Relaxed structures: FeCoMn

A uniaxial stress strained FeCoMn along [010]. Positive strain is tensile. Indices refer to the conventional cell of the ordered crystal (Pnma). The atoms and the rest of the lattice relaxed, so that the only stress is the imposed one.

FeCoMn (Pnma), relaxed in r2SCAN:
{"group": "Pnma", "cell": {"a": 4.245, "b": 3.864, "c": 7.32}, "sites": [["Co", "4c", 0.1633, 0.25, 0.1674], ["Fe", "4c", 0.1658, 0.25, 0.8321], ["Mn", "4c", 0.1671, 0.25, 0.4997]]}

FeCoMn (Pnma), relaxed in HSE12s:
{"group": "Pnma", "cell": {"a": 4.352, "b": 3.927, "c": 7.135}, "sites": [["Co", "4c", 0.1623, 0.25, 0.1626], ["Fe", "4c", 0.1468, 0.25, 0.8234], ["Mn", "4c", 0.1597, 0.25, 0.4909]]}

FeCoMn (Pnma), -1% uniaxial strain along [010], relaxed in r2SCAN:
{"group": "Pnma", "cell": {"a": 4.256, "b": 3.825, "c": 7.335}, "sites": [["Co", "4c", 0.1632, 0.25, 0.1673], ["Fe", "4c", 0.1659, 0.25, 0.8321], ["Mn", "4c", 0.1669, 0.25, 0.4995]]}

FeCoMn (Pnma), -1% uniaxial strain along [010], relaxed in PBEsol:
{"group": "Pnma", "cell": {"a": 4.244, "b": 3.818, "c": 7.324}, "sites": [["Co", "4c", 0.1634, 0.25, 0.167], ["Fe", "4c", 0.1668, 0.25, 0.8323], ["Mn", "4c", 0.1673, 0.25, 0.4998]]}

FeCoMn (Pnma), -1% uniaxial strain along [010], relaxed in HSE06:
{"group": "Pnma", "cell": {"a": 4.235, "b": 3.795, "c": 7.266}, "sites": [["Co", "4c", 0.1625, 0.25, 0.1678], ["Fe", "4c", 0.1633, 0.25, 0.8306], ["Mn", "4c", 0.1621, 0.25, 0.4993]]}

FeCoMn (Pnma), -1% uniaxial strain along [010], relaxed in HSE12s:
{"group": "Pnma", "cell": {"a": 4.357, "b": 3.889, "c": 7.15}, "sites": [["Co", "4c", 0.1621, 0.25, 0.1622], ["Fe", "4c", 0.1477, 0.25, 0.824], ["Mn", "4c", 0.1595, 0.25, 0.491]]}

FeCoMn (Pnma), +1% uniaxial strain along [010], relaxed in r2SCAN:
{"group": "Pnma", "cell": {"a": 4.235, "b": 3.903, "c": 7.306}, "sites": [["Co", "4c", 0.1633, 0.25, 0.1675], ["Fe", "4c", 0.1656, 0.25, 0.832], ["Mn", "4c", 0.1674, 0.25, 0.4998]]}

FeCoMn (Pnma), +1% uniaxial strain along [010], relaxed in PBEsol:
{"group": "Pnma", "cell": {"a": 4.224, "b": 3.895, "c": 7.295}, "sites": [["Co", "4c", 0.1635, 0.25, 0.1672], ["Fe", "4c", 0.1665, 0.25, 0.8322], ["Mn", "4c", 0.1678, 0.25, 0.5001]]}

FeCoMn (Pnma), +1% uniaxial strain along [010], relaxed in HSE06:
{"group": "Pnma", "cell": {"a": 4.211, "b": 3.872, "c": 7.24}, "sites": [["Co", "4c", 0.1627, 0.25, 0.168], ["Fe", "4c", 0.1635, 0.25, 0.8305], ["Mn", "4c", 0.1627, 0.25, 0.4996]]}

FeCoMn (Pnma), +1% uniaxial strain along [010], relaxed in HSE12s:
{"group": "Pnma", "cell": {"a": 4.354, "b": 3.968, "c": 7.121}, "sites": [["Co", "4c", 0.1633, 0.25, 0.163], ["Fe", "4c", 0.1452, 0.25, 0.8228], ["Mn", "4c", 0.1596, 0.25, 0.4907]]}

FeCoMn (Pnma), +2% uniaxial strain along [010], relaxed in r2SCAN:
{"group": "Pnma", "cell": {"a": 4.225, "b": 3.941, "c": 7.293}, "sites": [["Co", "4c", 0.1634, 0.25, 0.1676], ["Fe", "4c", 0.1654, 0.25, 0.8319], ["Mn", "4c", 0.1676, 0.25, 0.5]]}

FeCoMn (Pnma), +2% uniaxial strain along [010], relaxed in PBEsol:
{"group": "Pnma", "cell": {"a": 4.215, "b": 3.934, "c": 7.282}, "sites": [["Co", "4c", 0.1636, 0.25, 0.1673], ["Fe", "4c", 0.1663, 0.25, 0.8321], ["Mn", "4c", 0.168, 0.25, 0.5003]]}

FeCoMn (Pnma), +2% uniaxial strain along [010], relaxed in HSE06:
{"group": "Pnma", "cell": {"a": 4.2, "b": 3.91, "c": 7.228}, "sites": [["Co", "4c", 0.1628, 0.25, 0.168], ["Fe", "4c", 0.1634, 0.25, 0.8305], ["Mn", "4c", 0.1629, 0.25, 0.4996]]}

FeCoMn (Pnma), +2% uniaxial strain along [010], relaxed in HSE12s:
{"group": "Pnma", "cell": {"a": 4.374, "b": 4.007, "c": 7.106}, "sites": [["Co", "4c", 0.1662, 0.25, 0.1633], ["Fe", "4c", 0.1419, 0.25, 0.8227], ["Mn", "4c", 0.1583, 0.25, 0.4902]]}

FeCoMn (Pnma), +2% uniaxial strain along [010], other dimensions held, relaxed in r2SCAN:
{"group": "Pnma", "cell": {"a": 4.245, "b": 3.941, "c": 7.321}, "sites": [["Co", "4c", 0.1632, 0.25, 0.1676], ["Fe", "4c", 0.1655, 0.25, 0.8319], ["Mn", "4c", 0.1675, 0.25, 0.5]]}

FeCoMn (Pnma), +2% uniaxial strain along [010], other dimensions held, relaxed in PBEsol:
{"group": "Pnma", "cell": {"a": 4.234, "b": 3.934, "c": 7.309}, "sites": [["Co", "4c", 0.1635, 0.25, 0.1673], ["Fe", "4c", 0.1664, 0.25, 0.8321], ["Mn", "4c", 0.1679, 0.25, 0.5002]]}

FeCoMn (Pnma), +2% uniaxial strain along [010], other dimensions held, relaxed in HSE06:
{"group": "Pnma", "cell": {"a": 4.223, "b": 3.91, "c": 7.252}, "sites": [["Co", "4c", 0.1626, 0.25, 0.168], ["Fe", "4c", 0.1632, 0.25, 0.8303], ["Mn", "4c", 0.1622, 0.25, 0.4996]]}

FeCoMn (Pnma), +2% uniaxial strain along [010], other dimensions held, relaxed in HSE12s:
{"group": "Pnma", "cell": {"a": 4.353, "b": 4.007, "c": 7.133}, "sites": [["Co", "4c", 0.1647, 0.25, 0.163], ["Fe", "4c", 0.1436, 0.25, 0.8222], ["Mn", "4c", 0.1595, 0.25, 0.4903]]}
